Hf2NiZnN (P4/nmm)

The starting structure is a calculated one from the Alexandria database (agm004991881).

The geometry is from r2SCAN (our DFT code, 500 eV cutoff) under symmetry constraints. Single-point runs followed with the hybrid HSE06 (our DFT code). Values from PBEsol (our DFT code) and the machine-learned potential MACE-MPA-0 follow a separate relaxation.

Computing times, on virtual CPUs of a shared AMD EPYC server
Method | k-points | One run
r2SCAN (our DFT code) | 10×10×3 | 76 s on 1 CPU
r2SCAN (VASP) | 10×10×3 | not given
PBEsol (our DFT code) | 10×10×3 | 46 s on 1 CPU
r2SCAN+rVV10 (our DFT code) | 10×10×3 | 54 s on 1 CPU
HSE06 (our DFT code) | 10×10×3 | 56 s on 8 CPUs
MACE-MPA-0 | n/a | under 1 s on 1 CPU
One run is the wall time to compute the 10-atom cell from scratch, at fixed geometry with those k-points, plus any analysis of its bands, orbitals and charges, which differs between methods.

The properties listed below are for a state with no moment on Ni. HSE06 tends to make a metal's bands too wide and its moments too large, so a GGA is often nearer to measurement. The density of states is a broadened average over interpolated bands, and can be 20% or more from the value at the Fermi level itself.

The crystal is tetragonal (P4/nmm). Its primitive cell in POSCAR format:
Hf2NiZnN
1.0
3.4171 0 0
0 3.4171 0
0 0 11.7833
N Ni Zn Hf
2 2 2 4
Direct
0.5 0 0.4082
0 0.5 0.5918
0.5 0 0.8419
0 0.5 0.1581
0 0 0
0.5 0.5 0
0.5 0 0.2243
0 0.5 0.7757
0.5 0 0.5922
0 0.5 0.4078

Property | r2SCAN | HSE06 | PBEsol | MACE-MPA-0
Formation energy (eV/atom) | −0.935 | n/a | −0.929 | −0.897
Volume per atom (Å³) | 13.76 | n/a | 13.56 | 13.92
Bulk modulus (GPa) | n/a | n/a | 188 | 159
Density of states at E_F (states/eV per atom) | 0.40 | 0.33 | 0.42 | n/a
Shear modulus (GPa) | n/a | n/a | 84 | 75
Debye temperature from elasticity (K) | n/a | n/a | 366 | 349
Highest phonon at Γ (cm⁻¹) | n/a | n/a | 571 | 504

It has no band gap in r2SCAN, and the states at the Fermi level are mainly Hf d and Ni d. It has none in HSE06 either.

At 0 K, PBEsol finds no imaginary vibration at the zone centre, though MACE-MPA-0 finds a vibration that is very soft or unstable.